Relaxed structures: CdCoO2

Biaxial strain was applied to CdCoO2 in the (0001) plane. Positive strain is tensile. Indices refer to the conventional cell of the ordered crystal (R-3m). The atoms and the rest of the lattice relaxed, so that the only stress is the imposed one.

CdCoO2 (R-3m), spin-polarized, relaxed in PBEsol (GPAW):
{"group": "R-3m", "cell": {"a": 3.063, "c": 16.142}, "sites": [["Cd", "3b", 0, 0, 0.5], ["Co", "3a", 0, 0, 0], ["O", "6c", 0, 0, 0.261]]}

CdCoO2 (R-3m), +1.2% biaxial strain in the (0001) plane, spin-polarized, relaxed in PBEsol (GPAW):
{"group": "R-3m", "cell": {"a": 3.102, "c": 15.876}, "sites": [["Cd", "3b", 0, 0, 0.5], ["Co", "3a", 0, 0, 0], ["O", "6c", 0, 0, 0.2608]]}

CdCoO2 (R-3m), +2.4% biaxial strain in the (0001) plane, spin-polarized, relaxed in PBEsol (GPAW):
{"group": "R-3m", "cell": {"a": 3.139, "c": 15.62}, "sites": [["Cd", "3b", 0, 0, 0.5], ["Co", "3a", 0, 0, 0], ["O", "6c", 0, 0, 0.2608]]}

CdCoO2 (R-3m), +3.6% biaxial strain in the (0001) plane, spin-polarized, relaxed in PBEsol (GPAW):
{"group": "R-3m", "cell": {"a": 3.175, "c": 15.354}, "sites": [["Cd", "3b", 0, 0, 0.5], ["Co", "3a", 0, 0, 0], ["O", "6c", 0, 0, 0.2609]]}

CdCoO2 (R-3m), +3.6% biaxial strain in the (0001) plane, other dimensions held, spin-polarized, relaxed in PBEsol (GPAW):
{"group": "R-3m", "cell": {"a": 3.175, "c": 16.123}, "sites": [["Cd", "3b", 0, 0, 0.5], ["Co", "3a", 0, 0, 0], ["O", "6c", 0, 0, 0.2608]]}
